Relaxed structures from a DFT study of interstitial W in SrTiO3 (Pm-3m)

They can include metastable forms and reference structures, such as a clean host or a free molecule. Learned potentials proposed many of the starting structures, and made any amorphous part.

A periodic cell (O36Sr12Ti12W, charge +2, net moment 2 μB), relaxed in HSE06:
61
Lattice="3.9067 7.8133 3.9067 3.9067 3.9067 -7.8133 -3.9067 7.8133 -3.9067" pbc="T T T"
Ti 1.98 9.628 -9.699
Sr 0.014 11.745 -7.895
Sr 0.027 7.777 -7.789
O 1.925 9.773 -7.836
O 1.952 13.688 -7.79
O 3.919 9.847 -5.995
Ti -1.929 9.906 -5.979
O 3.918 5.761 -5.926
Ti 2.001 5.852 -5.892
O 2.11 7.816 -5.925
O 0.047 9.716 -5.852
Ti 1.997 9.825 -5.925
Ti 1.978 13.68 -5.919
O 3.887 13.665 -5.871
O 1.968 15.629 -5.865
O 5.785 15.635 -5.853
O 3.876 17.616 -5.899
O 0.005 5.968 -5.829
O 5.789 7.853 -5.835
O 1.935 11.728 -5.847
O 0.03 13.695 -5.831
O -2.048 7.853 -5.71
Sr 0.767 7.832 -3.958
O -1.952 9.922 -3.986
Sr 0.043 11.688 -3.955
Sr 3.831 11.716 -3.959
Sr 0.041 3.979 -3.949
O -1.946 5.909 -3.872
O 2.074 5.854 -3.917
Sr 4.018 7.816 -3.911
O 5.702 9.736 -3.91
O 2.11 9.811 -3.903
Sr 7.079 11.653 -3.95
O 1.968 13.727 -3.862
O 5.797 13.684 -3.94
O 2.007 17.514 -3.904
W -1.953 7.93 -3.809
O 2.056 3.915 -2.068
O -0.016 2.049 -2.029
O 0.035 9.844 -2.005
O 2.033 11.758 -1.95
Ti 1.976 13.592 -2.03
O 0.032 5.766 -1.935
Ti 2.017 5.856 -1.933
O -1.854 7.771 -1.919
O 1.984 7.818 -1.875
Ti 5.86 9.706 -1.948
Ti -1.903 9.84 -1.935
Ti 2.022 9.785 -1.916
O 5.751 11.719 -1.922
O -0.016 13.637 -1.931
O 3.904 9.73 -1.83
Sr -0.003 3.845 -0.004
O 2.009 5.772 -0.035
Sr 0.042 7.821 -0.039
Sr 3.916 7.796 0.009
O 1.884 9.857 -0.016
Sr -0.005 11.763 -0.011
O 1.932 7.841 1.82
Ti 1.929 5.793 1.862
Ti 1.943 9.757 1.872

A periodic cell (O36Sr12Ti12W, charge +1, net moment 3 μB), relaxed in HSE06:
61
Lattice="3.9067 7.8133 3.9067 3.9067 3.9067 -7.8133 -3.9067 7.8133 -3.9067" pbc="T T T"
O 2.061 11.721 -9.647
Sr 0.006 11.747 -7.857
Sr 0.027 7.798 -7.801
O 1.879 9.739 -7.819
O -1.857 9.803 -7.829
O 1.953 13.723 -7.814
Sr 3.889 15.663 -7.819
Ti 2.001 9.81 -5.951
O 3.912 9.853 -6.02
O 3.888 17.695 -5.96
O 3.916 5.721 -5.941
Ti 1.979 5.865 -5.877
O 2.122 7.808 -5.892
Ti -1.923 9.802 -5.891
O 1.904 11.717 -5.889
O 3.889 13.633 -5.889
O 0.036 13.729 -5.854
Ti 1.975 13.679 -5.882
O 2.02 15.647 -5.854
O 0.007 6.01 -5.81
O 5.774 7.828 -5.829
O 0.035 9.667 -5.786
O 5.773 15.63 -5.825
Sr 3.827 11.727 -3.96
Sr 0.053 3.953 -3.918
O 2.052 5.86 -3.918
W -1.943 7.826 -3.905
Sr 4.019 7.821 -3.887
Sr 0.741 7.862 -3.921
O 2.133 9.79 -3.908
O 5.702 9.76 -3.927
O -1.959 9.902 -3.928
Sr 0.057 11.698 -3.93
Sr 7.103 11.681 -3.933
O 1.973 13.648 -3.923
O 5.787 13.686 -3.922
O 1.861 15.64 -2.07
O -0.008 2.033 -1.985
O 2.06 3.918 -2.019
Ti -1.937 5.844 -1.952
O 0.025 5.798 -1.951
Ti -1.921 9.784 -1.951
O 0.028 9.829 -2.024
O 2.056 11.724 -2.012
O 5.715 11.74 -1.95
Ti 1.971 13.664 -1.994
Ti 2.015 5.822 -1.923
O 1.973 7.816 -1.872
Ti 5.856 9.736 -1.896
Ti 2.026 9.824 -1.928
O -0.012 13.625 -1.91
O 3.922 9.7 -1.817
Sr -0.019 3.877 -0.019
O 2.022 5.779 -0.021
Sr 0.062 7.847 -0.034
Sr 3.888 7.793 0.008
O 1.903 9.863 -0.009
O 1.978 13.562 -0.008
O 1.956 7.828 1.842
Ti 1.926 5.809 1.896
Ti 1.937 9.822 1.891

A periodic cell (O36Sr12Ti12W, net moment 2 μB), relaxed in HSE06:
61
Lattice="3.9067 7.8133 3.9067 3.9067 3.9067 -7.8133 -3.9067 7.8133 -3.9067" pbc="T T T"
O 1.941 7.816 -9.726
O 1.985 11.717 -9.652
Sr 0.016 7.798 -7.796
Sr 3.873 7.775 -7.823
O 1.915 9.74 -7.821
O -1.913 9.796 -7.814
Sr -0.015 11.738 -7.838
O 1.921 13.726 -7.808
Sr 3.87 15.656 -7.82
O 3.911 9.767 -5.978
O 3.9 5.795 -5.931
Ti 1.954 5.861 -5.864
O 2.06 7.809 -5.9
Ti -1.945 9.771 -5.86
Ti 1.979 9.807 -5.944
O 1.993 11.72 -5.905
Ti 1.954 13.674 -5.864
O 3.882 13.725 -5.911
O 3.869 17.587 -5.895
O 0.009 5.927 -5.797
O 5.835 7.813 -5.833
O 0.04 9.761 -5.832
O 0.027 13.623 -5.817
O 1.916 15.629 -5.822
Sr 0.034 3.947 -3.905
O 2.076 5.846 -3.905
W -1.954 7.814 -3.911
Sr 0.756 7.845 -3.886
Sr 4.009 7.815 -3.892
O 5.716 9.722 -3.911
O 2.099 9.814 -3.91
O -1.945 9.885 -3.914
Sr 0.038 11.692 -3.908
Sr 3.805 11.72 -3.929
Sr 7.06 11.691 -3.935
O 1.988 13.622 -3.919
O 5.739 13.689 -3.917
O 1.923 15.632 -2.076
O 1.967 3.906 -2.002
Ti -1.961 5.857 -1.961
O 0.031 5.853 -1.959
Ti -1.953 9.767 -1.952
O 0.031 9.775 -1.973
O 1.98 11.722 -1.988
Ti 1.954 13.675 -1.962
Ti 1.989 5.801 -1.91
O 2.045 7.808 -1.862
Ti 5.835 9.728 -1.877
Ti 2 9.83 -1.913
O 5.755 11.726 -1.921
O -0.029 13.667 -1.941
O 3.905 9.768 -1.843
O 1.984 5.782 -0.01
Sr 0.035 7.83 -0.029
Sr 3.873 7.799 0.021
O 1.925 9.846 0.002
O 1.947 13.557 0
Ti 1.907 5.799 1.905
O 1.864 7.821 1.855
Ti 1.918 9.827 1.902
O 3.878 9.776 1.951

A periodic cell (O36Sr12Ti12W, charge +2), relaxed in HSE06:
61
Lattice="3.9067 7.8133 3.9067 3.9067 3.9067 -7.8133 -3.9067 7.8133 -3.9067" pbc="T T T"
O -0.009 9.844 -9.829
Ti 1.976 9.733 -9.713
O 2.057 11.703 -9.532
Sr -0.01 11.748 -7.879
Sr 0.047 7.79 -7.835
O -1.881 9.711 -7.799
O 1.919 9.689 -7.8
O 1.942 13.772 -7.781
O 3.931 5.71 -5.955
Ti 1.995 9.821 -5.955
O 3.917 9.841 -5.98
Ti -1.936 9.864 -5.985
Ti 1.991 5.851 -5.91
O 2.151 7.791 -5.89
O 5.791 7.84 -5.881
O 1.931 11.733 -5.879
Ti 1.965 13.689 -5.938
O 3.885 13.672 -5.88
O 5.801 15.632 -5.879
O 0.008 5.979 -5.838
O 0.042 9.69 -5.832
O 0.029 13.696 -5.831
O 1.984 15.651 -5.838
O -2.046 7.838 -5.634
Sr 0.768 7.838 -3.984
Sr 0.031 11.679 -3.956
Sr 3.819 11.716 -3.986
Sr 7.032 11.672 -4.006
Sr 0.031 3.971 -3.949
O 2.067 5.828 -3.912
O -1.911 5.948 -3.896
Sr 4.021 7.822 -3.933
O 5.715 9.722 -3.911
O -1.926 9.806 -3.944
O 2.104 9.823 -3.89
O 1.97 13.746 -3.877
O 5.788 13.698 -3.937
W -1.974 7.882 -3.693
Ti 1.974 13.609 -2.067
O 0.004 2.023 -2.009
O 2.043 3.891 -1.999
O 0.034 5.806 -1.957
Ti 5.848 9.712 -1.972
O 0.034 9.818 -2
O 2.029 11.767 -1.951
Ti 2.011 5.852 -1.946
O 1.999 7.819 -1.901
Ti -1.903 9.78 -1.927
Ti 2.022 9.786 -1.94
O 5.739 11.717 -1.939
O -0.008 13.642 -1.931
O 3.913 9.735 -1.83
Sr -0.015 3.859 -0.023
O 2.002 5.797 -0.042
Sr 0.082 7.832 -0.014
Sr 3.889 7.803 -0.002
O 1.903 9.849 -0.027
Sr -0.008 11.759 -0.023
Ti 1.924 5.779 1.845
O 1.913 7.84 1.804
Ti 1.929 9.82 1.858

A periodic cell (O36Sr12Ti12W, charge +1, net moment 3 μB), relaxed in HSE06:
61
Lattice="3.9067 7.8133 3.9067 3.9067 3.9067 -7.8133 -3.9067 7.8133 -3.9067" pbc="T T T"
Sr 0.002 11.747 -7.859
Sr 0.033 7.794 -7.807
Sr 3.882 7.782 -7.836
O -1.869 9.756 -7.818
O 1.89 9.766 -7.822
O 1.947 13.706 -7.813
Sr 3.882 15.661 -7.824
Ti 2.006 9.817 -5.962
O 3.914 9.847 -6.019
O 3.914 5.738 -5.943
Ti 1.985 5.862 -5.879
O 2.119 7.814 -5.912
Ti -1.915 9.828 -5.88
O 1.92 11.726 -5.869
O 3.889 13.649 -5.893
Ti 1.976 13.678 -5.901
O 2.001 15.639 -5.863
O 3.885 17.666 -5.939
O 0.004 5.992 -5.813
O 5.778 7.828 -5.826
O 0.035 9.693 -5.805
O 0.034 13.71 -5.84
O 5.782 15.632 -5.816
Sr 3.82 11.728 -3.965
Sr 0.057 3.958 -3.916
O 2.074 5.859 -3.921
W -1.946 7.847 -3.874
Sr 4.032 7.813 -3.894
Sr 0.778 7.858 -3.928
O 5.693 9.747 -3.925
O 2.142 9.802 -3.902
O -1.955 9.926 -3.938
Sr 0.063 11.698 -3.931
Sr 7.068 11.679 -3.941
O 1.978 13.685 -3.904
O 5.769 13.685 -3.922
O -0.01 2.036 -1.989
O 2.05 3.916 -2.047
Ti -1.943 5.828 -1.966
O 0.026 5.799 -1.953
Ti -1.92 9.791 -1.976
O 0.031 9.832 -2.016
O 2.05 11.733 -2.012
Ti 1.98 13.633 -1.995
Ti 2.014 5.826 -1.918
O -1.847 7.809 -1.886
O 1.991 7.817 -1.859
Ti 5.853 9.723 -1.89
Ti 2.028 9.815 -1.926
O 5.723 11.731 -1.931
O -0.014 13.618 -1.925
O 1.845 15.64 -1.948
O 3.918 9.711 -1.813
O 2.014 5.761 -0.027
Sr 0.06 7.846 -0.039
Sr 3.9 7.792 0.02
O 1.902 9.88 -0.01
O 1.97 13.578 -0.01
O 1.938 7.829 1.821
Ti 1.929 5.797 1.892
Ti 1.942 9.818 1.884

A periodic cell (O36Sr12Ti12W, charge +6), relaxed in DD-RSH-CAM:
61
Lattice="3.9067 7.8133 3.9067 3.9067 3.9067 -7.8133 -3.9067 7.8133 -3.9067" pbc="T T T"
O 1.627 11.636 -9.98
Ti 1.728 9.643 -9.53
O -0.093 9.673 -9.417
O 1.89 13.632 -7.892
Sr 3.894 7.838 -7.768
O 2.173 9.811 -7.83
Sr 0.001 11.727 -7.798
Sr 3.837 15.568 -7.833
Sr -0.02 7.781 -7.639
O 3.923 5.863 -6.061
O 3.92 13.72 -6.012
O 2.032 7.797 -5.894
Ti -1.994 9.839 -5.932
O 0.058 9.774 -5.945
Ti 2.012 9.912 -5.86
O 2.037 11.737 -5.941
Ti 2.086 13.714 -5.904
O 1.898 15.583 -5.894
O 1.893 3.93 -5.817
Ti 2.182 5.921 -5.835
O 3.962 9.723 -5.819
Ti 5.878 13.746 -5.839
O 0.067 13.554 -5.676
O -0.456 6.308 -5.168
Sr 0.001 11.556 -3.98
Sr 3.929 11.664 -3.965
Sr 0.088 4.006 -3.898
O 2.152 5.875 -3.871
W -1.597 7.271 -3.939
Sr 4.127 7.893 -3.947
O -1.598 9.194 -3.932
O 5.939 9.734 -3.885
O 2.087 9.968 -3.918
Sr 7.29 11.839 -3.933
O 2.198 13.639 -3.927
O 5.634 13.679 -3.868
Sr 0.941 8.035 -3.844
O -0.494 6.266 -2.695
O -0.084 13.534 -2.352
Ti 1.712 13.528 -2.223
O -1.935 11.588 -2.117
O -1.927 3.946 -1.976
Ti 5.841 9.771 -1.978
O 1.909 3.877 -1.875
Ti 2.244 5.886 -1.917
O 2.143 7.805 -1.881
O 0.057 9.69 -1.889
Ti -1.839 9.785 -1.918
O 3.941 9.805 -1.937
Ti 2.094 9.849 -1.807
O 2.011 11.765 -1.844
O 1.622 15.535 -1.802
O -0.04 2.007 -1.735
O 1.691 5.87 -0.099
Sr 0.088 7.867 -0.018
Sr 3.904 7.893 0.001
O 2.074 9.811 0.033
O 1.095 13.809 -0.032
O 5.725 9.695 0.111
Ti 1.892 5.906 1.797
O 1.937 7.791 1.898

A periodic cell (O36Sr12Ti12W, charge +5, net moment 1 μB), relaxed in DD-RSH-CAM:
61
Lattice="3.9067 7.8133 3.9067 3.9067 3.9067 -7.8133 -3.9067 7.8133 -3.9067" pbc="T T T"
O 1.616 11.71 -9.969
O 1.957 7.837 -9.754
Ti 1.767 9.644 -9.61
O -0.106 9.702 -9.482
O 2.134 9.824 -7.856
O 1.869 13.641 -7.873
Sr 3.894 7.836 -7.779
Sr 0.024 11.713 -7.817
Sr 3.849 15.594 -7.806
Sr -0.002 7.78 -7.661
O 3.917 5.88 -6.079
O 0.029 9.778 -5.972
O 3.909 13.708 -6.001
Ti 2.182 5.894 -5.875
O 2.031 7.793 -5.936
Ti -1.992 9.851 -5.946
Ti 2.007 9.889 -5.879
O 2.03 11.73 -5.927
Ti 2.088 13.7 -5.866
O 1.889 15.582 -5.878
O 3.944 9.727 -5.832
O 0.066 13.534 -5.655
O -0.466 6.33 -5.234
Sr 3.917 11.644 -3.962
Sr 0.046 4.056 -3.907
O 2.188 5.844 -3.878
W -1.589 7.44 -3.935
Sr 0.991 7.914 -3.855
Sr 4.134 7.891 -3.936
O -1.63 9.365 -3.929
O 5.914 9.719 -3.898
O 2.054 9.928 -3.932
Sr 0.026 11.554 -3.944
Sr 7.317 11.74 -3.941
O 5.638 13.642 -3.871
O 2.178 13.655 -3.897
O -0.482 6.29 -2.614
O -0.086 13.563 -2.292
O -1.944 11.621 -2.079
Ti 1.757 13.533 -2.138
O 3.926 9.797 -1.958
Ti 5.843 9.762 -1.954
O 1.884 3.894 -1.893
Ti 2.245 5.856 -1.907
O 2.155 7.79 -1.862
O 0.044 9.685 -1.871
Ti -1.844 9.8 -1.895
O 2.004 11.741 -1.889
O 5.787 11.743 -1.918
Ti 2.087 9.822 -1.814
O 1.604 15.61 -1.804
O -0.056 2.02 -1.748
O 1.705 5.854 -0.089
Sr 0.073 7.834 -0.031
Sr 3.915 7.865 0.014
O 2.07 9.813 0.03
O 1.253 13.723 -0.021
O 5.709 9.713 0.084
Ti 1.906 5.878 1.813
O 1.933 7.791 1.894
Ti 1.985 9.805 1.973

A periodic cell (O36Sr12Ti12W, charge +4), relaxed in DD-RSH-CAM:
61
Lattice="3.9067 7.8133 3.9067 3.9067 3.9067 -7.8133 -3.9067 7.8133 -3.9067" pbc="T T T"
Sr 0.003 11.725 -11.711
O -0.004 9.86 -9.778
Sr 0.943 7.844 -7.782
O 2.056 9.885 -7.784
Sr 0.063 11.592 -7.764
Sr 3.914 11.667 -7.799
O 2.062 13.679 -7.771
O 2.113 5.788 -7.714
Sr 3.923 15.572 -7.642
Ti 1.959 13.531 -5.948
Ti 2.22 5.836 -5.802
O 2.163 7.791 -5.759
O 5.713 7.785 -5.807
O -0.004 9.668 -5.786
Ti 5.841 9.712 -5.828
O 3.905 9.87 -5.779
O 1.869 11.716 -5.791
O 5.903 11.699 -5.79
O 3.946 5.672 -5.666
Ti 2.041 9.787 -5.728
Ti -1.943 9.875 -5.701
O 3.846 13.631 -5.7
O 1.977 15.583 -5.607
O 1.71 5.849 -3.955
O 1.507 13.691 -3.954
O -1.816 5.89 -3.904
Sr 0.037 7.826 -3.947
Sr 3.951 7.845 -3.854
O -2.013 9.811 -3.872
O 1.986 9.797 -3.861
Sr -0.027 11.734 -3.882
Sr 3.969 11.809 -3.886
Sr -0.012 3.832 -3.81
O 5.794 9.707 -3.799
O 2.013 17.346 -3.831
W 2.196 15.448 -3.71
O 3.412 14.2 -2.522
O 3.82 5.888 -2.165
Ti 1.955 5.869 -2.09
O -0.032 2.068 -1.977
O 1.992 3.881 -2.002
O -1.823 7.835 -1.971
O 1.836 7.804 -1.986
Ti 2.006 9.754 -1.955
O -0.005 9.9 -1.987
Ti 5.895 9.864 -1.998
O 0.01 5.79 -1.9
Ti -1.844 5.954 -1.937
Ti -1.822 9.786 -1.905
O 2.097 11.721 -1.903
O 5.717 11.704 -1.857
O 1.592 15.694 -1.93
O 3.868 9.666 -1.843
O -0.061 13.508 -1.76
Ti 1.818 13.501 -1.768
Sr 0.167 3.987 0.005
Sr 3.345 7.754 -0.033
O 1.844 9.723 0.039
O 1.952 5.792 0.062
Ti 2.025 9.742 1.941
O 1.969 11.726 1.869

A periodic cell (O36Sr12Ti12W, charge +3, net moment 1 μB), relaxed in DD-RSH-CAM:
61
Lattice="3.9067 7.8133 3.9067 3.9067 3.9067 -7.8133 -3.9067 7.8133 -3.9067" pbc="T T T"
O -0.01 9.799 -9.773
Ti 1.968 9.623 -9.667
Ti 1.973 13.831 -9.679
Sr -0.001 11.766 -7.886
Sr 3.896 7.744 -7.802
Sr 0.026 7.782 -7.771
O 1.956 9.826 -7.85
O 1.952 13.672 -7.843
Sr 3.909 15.701 -7.792
O 3.928 9.825 -5.966
Ti -1.942 9.925 -5.988
O 3.93 5.803 -5.896
Ti 1.966 5.867 -5.877
O 2.072 7.827 -5.927
O 5.798 7.817 -5.867
O 0.04 9.749 -5.88
Ti 1.991 9.835 -5.904
O 1.96 11.739 -5.871
Ti 1.967 13.68 -5.874
O 3.899 13.669 -5.903
O 1.975 15.622 -5.874
O 0.007 5.934 -5.849
O -2.023 7.82 -5.778
O 0.036 13.693 -5.843
O 5.804 15.639 -5.84
Sr 0.025 11.661 -3.957
Sr 3.839 11.691 -3.959
Sr 0.038 3.989 -3.948
O 2.047 5.858 -3.904
W -1.933 7.821 -3.919
Sr 0.764 7.86 -3.932
Sr 4.001 7.856 -3.885
O 5.755 9.723 -3.918
O -1.928 9.794 -3.929
O 2.085 9.824 -3.918
Sr 7.071 11.688 -3.911
O 1.984 13.69 -3.903
O 5.794 13.691 -3.933
O 1.98 17.538 -3.897
O -1.852 7.822 -2.06
Ti 1.96 13.531 -2.069
O -0.004 2.041 -1.998
O 2.038 3.909 -1.999
O 0.029 9.851 -1.955
O 2.044 11.732 -1.972
O 0 13.605 -1.977
O 0.033 5.786 -1.935
Ti 1.995 5.865 -1.928
O 1.991 7.821 -1.871
O 3.914 9.724 -1.872
Ti 5.848 9.712 -1.941
Ti 1.998 9.782 -1.89
O 5.771 11.723 -1.913
O 1.997 5.79 -0.021
Sr 0.027 7.834 -0.035
Sr 3.907 7.807 0.004
O 1.936 9.852 -0.005
O 1.956 13.661 -0.003
O 1.942 7.821 1.843
Ti 1.935 5.859 1.857
Ti 1.939 9.776 1.894

A periodic cell (O36Sr12Ti12W, charge +2, net moment 2 μB), relaxed in DD-RSH-CAM:
61
Lattice="3.9067 7.8133 3.9067 3.9067 3.9067 -7.8133 -3.9067 7.8133 -3.9067" pbc="T T T"
Ti 1.986 9.619 -9.691
Sr 0.013 11.751 -7.891
Sr 3.899 7.747 -7.815
Sr 0.032 7.773 -7.791
O 1.943 9.779 -7.838
O 1.948 13.694 -7.774
Sr 3.897 15.672 -7.821
O 3.918 9.827 -5.98
Ti -1.937 9.912 -5.989
O 3.913 5.793 -5.918
Ti 2 5.854 -5.891
O 2.082 7.82 -5.929
O 0.045 9.751 -5.881
Ti 1.996 9.83 -5.921
O 1.964 11.731 -5.851
Ti 1.976 13.683 -5.922
O 3.891 13.691 -5.87
O 1.938 15.628 -5.853
O 5.815 15.63 -5.866
O 3.877 17.584 -5.879
O 0.001 5.935 -5.833
O 5.809 7.87 -5.847
O 0.025 13.669 -5.824
O -2 7.848 -5.708
Sr 0.047 3.978 -3.954
Sr 0.777 7.837 -3.953
O -1.944 9.899 -3.997
Sr 0.046 11.682 -3.957
Sr 3.829 11.707 -3.955
Sr 7.064 11.652 -3.959
O -1.951 5.921 -3.876
O 2.067 5.856 -3.916
Sr 4.022 7.826 -3.914
O 5.721 9.728 -3.902
O 2.094 9.819 -3.907
O 1.973 13.718 -3.863
O 5.802 13.684 -3.935
O 1.991 17.517 -3.904
W -1.947 7.93 -3.812
O 2.03 3.915 -2.056
O 0.04 9.821 -1.991
Ti 1.969 13.582 -2.039
O 0.03 5.783 -1.941
Ti 2.021 5.854 -1.932
O -1.885 7.761 -1.939
O 2.004 7.815 -1.886
Ti 5.856 9.704 -1.945
Ti -1.904 9.845 -1.928
Ti 2.013 9.785 -1.912
O 5.781 11.72 -1.919
O 2.01 11.753 -1.937
O -0.012 13.664 -1.94
O 3.901 9.754 -1.848
O 1.998 5.793 -0.034
Sr 0.043 7.818 -0.038
Sr 3.911 7.797 0.002
O 1.898 9.838 -0.014
O 1.911 7.845 1.83
Ti 1.928 5.793 1.86
Ti 1.938 9.756 1.876
O 3.895 9.839 1.882

A periodic cell (O36Sr12Ti12W, charge +1, net moment 3 μB), relaxed in DD-RSH-CAM:
61
Lattice="3.9067 7.8133 3.9067 3.9067 3.9067 -7.8133 -3.9067 7.8133 -3.9067" pbc="T T T"
O 2.023 11.722 -9.647
Sr 0.006 11.747 -7.859
Sr 0.031 7.798 -7.798
O 1.906 9.732 -7.82
O -1.886 9.809 -7.828
O 1.955 13.738 -7.812
Sr 3.895 15.671 -7.821
Ti 2.003 9.814 -5.959
O 3.916 9.816 -5.991
O 3.915 5.767 -5.929
Ti 1.979 5.865 -5.876
O 2.086 7.809 -5.886
Ti -1.928 9.8 -5.887
O 1.941 11.72 -5.903
O 0.032 13.692 -5.852
Ti 1.976 13.68 -5.883
O 3.893 13.668 -5.891
O 3.887 17.654 -5.937
O 0.003 5.963 -5.822
O 5.81 7.83 -5.838
O 0.034 9.709 -5.809
O 1.985 15.644 -5.838
O 5.81 15.628 -5.829
Sr 3.813 11.723 -3.956
Sr 0.054 3.964 -3.916
O 2.047 5.87 -3.921
W -1.946 7.828 -3.903
Sr 4.036 7.825 -3.892
Sr 0.733 7.861 -3.913
O 2.107 9.79 -3.91
O 5.728 9.76 -3.926
O -1.948 9.901 -3.928
Sr 0.052 11.69 -3.929
Sr 7.112 11.681 -3.941
O 1.972 13.633 -3.922
O 5.792 13.676 -3.919
O 1.901 15.638 -2.068
O -0.005 2.001 -1.976
O 2.023 3.92 -2.017
Ti -1.933 5.848 -1.955
O 0.021 5.829 -1.96
Ti -1.919 9.781 -1.952
O 0.023 9.802 -2.007
O 2.022 11.723 -2.002
O 5.751 11.739 -1.957
Ti 1.967 13.664 -1.995
Ti 2.018 5.819 -1.924
O 2.004 7.815 -1.898
Ti 5.855 9.732 -1.887
Ti 2.023 9.825 -1.926
O -0.01 13.652 -1.928
O 3.917 9.736 -1.847
Sr -0.018 3.867 -0.021
O 2.005 5.796 -0.023
Sr 0.064 7.842 -0.043
Sr 3.887 7.798 0.019
O 1.92 9.846 -0.008
O 1.967 13.568 -0.009
Ti 1.929 5.806 1.894
O 1.923 7.829 1.868
Ti 1.935 9.825 1.892

A periodic cell (O36Sr12Ti12W, net moment 2 μB), relaxed in DD-RSH-CAM:
61
Lattice="3.9067 7.8133 3.9067 3.9067 3.9067 -7.8133 -3.9067 7.8133 -3.9067" pbc="T T T"
O 1.937 7.811 -9.731
O 1.976 11.717 -9.648
Sr 0.017 7.8 -7.797
Sr 3.869 7.769 -7.83
O 1.926 9.741 -7.817
O -1.924 9.794 -7.818
Sr -0.016 11.735 -7.838
O 1.923 13.726 -7.805
Sr 3.863 15.662 -7.822
O 3.91 9.763 -5.97
O 3.898 5.811 -5.915
Ti 1.954 5.861 -5.864
O 2.043 7.809 -5.898
Ti -1.946 9.771 -5.86
Ti 1.979 9.811 -5.948
O 1.999 11.72 -5.908
Ti 1.954 13.674 -5.864
O 3.885 13.723 -5.904
O 3.869 17.579 -5.885
O 0.011 5.911 -5.812
O 5.832 7.817 -5.839
O 0.039 9.769 -5.843
O 0.023 13.625 -5.823
O 1.91 15.629 -5.819
Sr 0.04 3.952 -3.898
O 2.058 5.845 -3.907
W -1.954 7.814 -3.911
Sr 4.015 7.812 -3.894
Sr 0.747 7.85 -3.876
O 5.723 9.72 -3.913
O 2.093 9.816 -3.908
O -1.948 9.891 -3.914
Sr 0.044 11.687 -3.906
Sr 3.8 11.723 -3.927
Sr 7.068 11.685 -3.945
O 1.985 13.622 -3.923
O 5.757 13.69 -3.914
O 1.932 15.632 -2.08
O 1.972 3.911 -1.997
O 0.029 5.849 -1.952
Ti -1.96 5.857 -1.961
Ti -1.951 9.765 -1.953
O 0.03 9.782 -1.965
O 1.983 11.718 -1.982
Ti 1.952 13.678 -1.961
Ti 1.989 5.8 -1.909
O 2.044 7.809 -1.864
Ti 5.836 9.725 -1.874
Ti 1.998 9.832 -1.909
O 3.904 9.772 -1.851
O 5.772 11.726 -1.923
O -0.028 13.659 -1.949
O 1.981 5.781 -0.01
Sr 0.038 7.833 -0.038
Sr 3.87 7.795 0.03
O 1.928 9.847 0.002
O 1.95 13.551 0
Ti 1.91 5.797 1.902
O 1.865 7.819 1.857
Ti 1.919 9.829 1.901
O 3.879 9.779 1.944

A periodic cell (O36Sr12Ti12W, charge +2), relaxed in DD-RSH-CAM:
61
Lattice="3.9067 7.8133 3.9067 3.9067 3.9067 -7.8133 -3.9067 7.8133 -3.9067" pbc="T T T"
Ti 1.988 9.673 -9.691
O 1.989 11.67 -9.591
Sr -0.006 11.742 -7.889
Sr 0.034 7.787 -7.817
O -1.909 9.726 -7.804
O 1.959 9.69 -7.813
O 1.944 13.749 -7.765
O 3.93 5.769 -5.959
O 3.923 9.782 -5.953
Ti -1.957 9.866 -5.984
Ti 2.003 5.846 -5.915
O 2.089 7.794 -5.897
O 0.057 9.766 -5.861
Ti 1.991 9.824 -5.938
O 2.005 11.726 -5.88
Ti 1.966 13.692 -5.945
O 3.889 13.749 -5.876
O 3.894 17.558 -5.879
O 0.005 5.905 -5.818
O 0.026 13.62 -5.811
O 1.895 15.636 -5.816
O -1.93 7.863 -5.656
Sr 0.052 3.966 -3.953
Sr 0.765 7.814 -3.957
Sr 4.03 7.816 -3.957
O -1.936 9.902 -3.971
Sr 7.023 11.648 -4.027
Sr 0.039 11.679 -3.96
Sr 3.814 11.712 -3.973
O 2.083 5.84 -3.917
O -1.946 6.041 -3.857
O 5.731 9.707 -3.888
O 2.082 9.826 -3.892
O 1.98 13.718 -3.854
O 5.787 13.691 -3.933
W -1.975 7.981 -3.717
O 1.989 3.905 -2.031
O 0.029 5.84 -1.964
Ti 2.027 5.833 -1.956
Ti 5.85 9.705 -1.962
Ti -1.885 9.777 -1.952
O 0.047 9.765 -1.994
Ti 1.97 13.618 -2.05
O 2.052 7.814 -1.916
Ti 2.02 9.787 -1.939
O 5.804 11.714 -1.939
O 1.964 11.775 -1.896
O -0.013 13.725 -1.935
O 3.902 9.802 -1.847
Sr -0.017 3.839 -0.019
O 1.982 5.81 -0.04
Sr 0.057 7.812 -0.046
Sr 3.889 7.8 -0.017
O 1.906 9.823 -0.018
Sr -0.02 11.758 -0.037
Ti 1.924 5.767 1.836
O 1.848 7.859 1.827
O 1.951 3.956 1.942
Ti 1.913 9.782 1.853
O 3.907 9.777 1.9
O 1.959 11.735 1.913
